Cubic Au2P from first principles

This crystal was built from Au2Bi (Fd-3m) by replacing Bi by P.

Quantum ESPRESSO relaxed the cell in PBE, with SPMS 1.0 norm-conserving PBE pseudopotentials, cutoffs of 40 Ry for the orbitals and 160 Ry for the density, and Gaussian smearing of 0.1 eV. A copy was also relaxed with the machine-learned potential PET-OMat-S, revTPSS (VASP) and PBEsol (VASP).

Computing times, on virtual CPUs of a shared server
Method | k-points | One run
PBE (Quantum ESPRESSO) | 8×8×8 | 1.8 min on 1 CPU
PBEsol (VASP) | 8×8×8 | not given
revTPSS (VASP) | 8×8×8 | not given
HSE06 (VASP) | 4×4×4 | not given
PET-OMat-S | n/a | under 1 s on 1 CPU
One run is the wall time to compute the 6-atom cell from scratch, at fixed geometry with those k-points, plus any analysis of its bands, orbitals and charges, which differs between methods.

A machine-learned potential finds that this structure, once disturbed, distorts and gains at least 493 meV per atom. The density of states is a broadened average over interpolated bands, and can be 20% or more from the value at the Fermi level itself. PBE: This metal's phonons change too much with the k-mesh or smearing to give. The formation energy's elemental references include orthorhombic P.

The crystal is cubic (Fd-3m). Its primitive cell in POSCAR format:
Au2P
1.0
0 3.8655 3.8655
3.8655 0 3.8655
3.8655 3.8655 0
Au P
4 2
Direct
0.625 0.625 0.125
0.625 0.125 0.625
0.625 0.625 0.625
0.125 0.625 0.625
0 0 0
0.25 0.25 0.25

Property | Method and value
Formation energy (eV/atom) | PBE gives 0.622, PET-OMat-S gives 0.611, revTPSS gives 0.636, PBEsol gives 0.609
Volume per atom (Å³) | PBE gives 19.25, PET-OMat-S gives 19.21, revTPSS gives 18.48, PBEsol gives 18.30
Density of states at E_F (states/eV per atom) | PBE gives 0.28, revTPSS gives 0.26, PBEsol gives 0.26

It has no band gap in PBE.

At 0 K, PBE finds it unstable, with imaginary vibration at the zone centre (down to 181i cm⁻¹). In PBE it is unstable against its elements.